Relaxed structures: InN

Biaxial strain was applied to InN in the (001) plane. Positive strain is tensile. The atoms and the rest of the lattice relaxed, so that the only stress is the imposed one.

InN (Fm-3m), -0.8% biaxial strain in the (001) plane, relaxed in PBEsol (VASP):
{"group": "I4/mmm", "cell": {"a": 3.262, "c": 4.683}, "sites": [["In", "2a", 0, 0, 0], ["N", "2b", 0, 0, 0.5]]}

InN (Fm-3m), -0.8% biaxial strain in the (001) plane, relaxed in WC (SIESTA):
{"group": "I4/mmm", "cell": {"a": 3.285, "c": 4.715}, "sites": [["In", "2a", 0, 0, 0], ["N", "2b", 0, 0, 0.5]]}

InN (Fm-3m), -1.6% biaxial strain in the (001) plane, relaxed in PBEsol (VASP):
{"group": "I4/mmm", "cell": {"a": 3.236, "c": 4.718}, "sites": [["In", "2a", 0, 0, 0], ["N", "2b", 0, 0, 0.5]]}

InN (Fm-3m), -1.6% biaxial strain in the (001) plane, relaxed in WC (SIESTA):
{"group": "I4/mmm", "cell": {"a": 3.259, "c": 4.747}, "sites": [["In", "2a", 0, 0, 0], ["N", "2b", 0, 0, 0.5]]}

InN (Fm-3m), -2.4% biaxial strain in the (001) plane, relaxed in PBEsol (VASP):
{"group": "I4/mmm", "cell": {"a": 3.209, "c": 4.754}, "sites": [["In", "2a", 0, 0, 0], ["N", "2b", 0, 0, 0.5]]}

InN (Fm-3m), -2.4% biaxial strain in the (001) plane, relaxed in LDA (Quantum ESPRESSO):
{"group": "I4/mmm", "cell": {"a": 3.175, "c": 4.705}, "sites": [["In", "2a", 0, 0, 0], ["N", "2b", 0, 0, 0.5]]}

InN (Fm-3m), -2.4% biaxial strain in the (001) plane, relaxed in r2SCAN (VASP):
{"group": "I4/mmm", "cell": {"a": 3.218, "c": 4.771}, "sites": [["In", "2a", 0, 0, 0], ["N", "2b", 0, 0, 0.5]]}

InN (Fm-3m), -2.4% biaxial strain in the (001) plane, relaxed in WC (SIESTA):
{"group": "I4/mmm", "cell": {"a": 3.232, "c": 4.778}, "sites": [["In", "2a", 0, 0, 0], ["N", "2b", 0, 0, 0.5]]}

InN (Fm-3m), -2.4% biaxial strain in the (001) plane, other dimensions held, relaxed in PBEsol (VASP):
{"group": "I4/mmm", "cell": {"a": 3.209, "c": 4.65}, "sites": [["In", "2a", 0, 0, 0], ["N", "2b", 0, 0, 0.5]]}

InN (Fm-3m), -2.4% biaxial strain in the (001) plane, other dimensions held, relaxed in WC (SIESTA):
{"group": "I4/mmm", "cell": {"a": 3.232, "c": 4.683}, "sites": [["In", "2a", 0, 0, 0], ["N", "2b", 0, 0, 0.5]]}
